Relaxed structures: WTiS2Te2

One point defect at a time was put into WTiS2Te2: Te-on-Ti antisite; Ti-on-Te antisite; W vacancy. The perfect cell has 24 atoms. Its lattice was held, and the atoms relaxed.

A neutral Te-on-Ti antisite in WTiS2Te2 (P-6m2), 24-atom cell, relaxed in PBE+D3(BJ) (VASP):
24
Lattice="6.52 0 0 -3.26 5.6465 0 0 0 13.4161" pbc="T T T"
Te 1.638 4.707 1.874
Te -1.651 4.584 2.095
Te 3.399 1.894 2.243
Te -0.144 2.005 2.394
S 1.625 0.939 5.171
S 4.887 0.929 5.176
S 0 3.774 5.172
S 3.255 3.762 5.164
W -0.004 1.884 6.705
W 3.257 1.88 6.705
W -1.636 4.704 6.705
W 1.631 4.7 6.705
S 1.625 0.939 8.239
S 4.887 0.929 8.234
S 0 3.774 8.238
S 3.255 3.762 8.246
Te -0.144 2.005 11.016
Te 3.399 1.894 11.167
Te -1.651 4.584 11.315
Te 1.638 4.707 11.536
Ti 5.154 1.075 13.413
Te 1.477 1.204 13.413
Ti 3.227 3.455 13.413
Ti -0.072 3.632 13.413

A neutral Ti-on-Te antisite in WTiS2Te2 (P-6m2), 24-atom cell, spin-polarized, relaxed in PBE+D3(BJ) (VASP):
24
Lattice="6.52 0 0 -3.26 5.6465 0 0 0 13.4161" pbc="T T T"
Ti 0.008 3.791 -0.001
Ti 1.459 0.986 0.066
Ti 4.959 1.108 0.098
Ti 3.166 3.759 0.057
Te -1.62 4.603 2.043
Te 3.112 1.887 2.128
Te 1.705 4.896 2.073
Ti 0.365 2.455 2.16
S 1.592 0.868 5.145
S 4.867 0.875 5.147
S -0.01 3.655 5.132
S 3.233 3.686 5.142
W -0.026 1.797 6.698
W 3.231 1.807 6.682
W -1.653 4.622 6.669
W 1.609 4.628 6.675
S 1.609 0.852 8.225
S 4.856 0.861 8.226
S -0.023 3.692 8.216
S 3.238 3.691 8.221
Te -0.03 1.938 11.339
Te 1.617 4.786 11.441
Te 3.204 1.895 11.484
Te -1.691 4.737 11.455

A neutral W vacancy in WTiS2Te2 (P-6m2), 24-atom cell, spin-polarized, relaxed in PBE+D3(BJ) (VASP):
{"group": "P-6m2", "cell": {"a": 6.52, "c": 13.416}, "sites": [["S", "2i", "2/3", "1/3", 0.3894], ["S", "6n", 0.1706, 0.3412, 0.3851], ["Te", "2g", 0, 0, 0.1518], ["Te", "6n", 0.5, 0.0001, 0.1529], ["Ti", "1e", "2/3", "1/3", 0], ["Ti", "3j", 0.167, 0.334, 0], ["W", "3k", 0.0163, 0.5082, 0.5]]}
